Orthorhombic Ca3Sc2Mn17Ge8 from first principles

The starting structure is that of Ca5Ni17Ge8 (Amm2), with Ni replaced by Mn, and the Ca on one of its sites replaced by Sc.

VASP relaxed the atoms and the lattice in PBE, with PBE PAW potentials (Ca_pv, Sc_sv, Mn_pv, Ge_d), a 520 eV cutoff, Gaussian smearing of 0.1 eV and 7×3×3 k-points along the computed cell's own vectors. The spins are collinear and spin–orbit coupling is left out, so no moment has an orbital part. An atom's moment is the part within a sphere round it, so the atoms' moments needn't add up to the cell's. In a test, such moments on V to Ni lay typically 0.2 to 0.4 μB from measured ordered moments.

Computing times, on virtual CPUs of a shared server
Method | k-points | Work | Runs | Total CPU time
PBE (VASP) | 7×3×3 | 1 cell of 30 atoms, relaxed | 5 | 19 h
A total includes any relaxation, mostly from another method's geometry, and further runs for band edges, spin states, other properties or references, whose cells and meshes can differ.

The PBE formation energy is against the pure elements, each relaxed by the same method, and has no fitted corrections. In a test on known compounds, such values lay typically 0.05 eV per atom from measured enthalpies, and over 0.18 in one case of ten. It doesn't show whether the crystal is stable against other compounds.

The crystal is orthorhombic, Amm2 (No. 38), with a = 4.101 Å, b = 24.802 Å, c = 9.214 Å. These and the sites are of the conventional cell, and the computed one has 30 atoms.

Element | Site | Position | Spin moment in PBE (μB)
Ca | 4d | 0, 0.3987, 0.2137 | −0.03
Ca | 2b | 1/2, 0, 0.2125 | −0.08
Sc | 4e | 1/2, 0.3185, 0.4600 | 0.00
Mn | 4d | 0, 0.1879, 0.1739 | 2.57
Mn | 4d | 0, 0.2132, 0.4875 | 2.46
Mn | 4d | 0, 0.1026, 0.3648 | 2.47
Mn | 4e | 1/2, 0.4406, 0.4496 | 2.52
Mn | 4e | 1/2, 0.1235, 0.2140 | 1.74
Mn | 4e | 1/2, 0.2136, 0.3089 | 1.02
Mn | 4e | 1/2, 0.2713, 0.1169 | −1.69
Mn | 4e | 1/2, 0.4505, 0.0027 | 2.28
Mn | 2a | 0, 0, 0.9310 | 2.42
Ge | 4d | 0, 0.0917, 0.0750 | −0.10
Ge | 4d | 0, 0.2794, 0.2795 | −0.06
Ge | 4e | 1/2, 0.1432, 0.4921 | −0.06
Ge | 2a | 0, 0, 0.4549 | −0.11
Ge | 2b | 1/2, 0, 0.7404 | −0.14

Net spin moment of the 30-atom cell: PBE gives 29.08 μB
Formation energy: PBE gives −0.094 eV/atom
Volume: PBE gives 15.62 Å³ per atom

In PBE the state given has antiparallel spins that don't cancel, and no gap or one of under 0.1 eV. Its spins started with sizes of 4 μB on Mn. The crystal was relaxed from a start with parallel spins. No other order was tried, so the true one is left open. The relaxation kept the symmetry of the atoms and their starting spins. Any distortions of under 0.02 Å were then averaged out.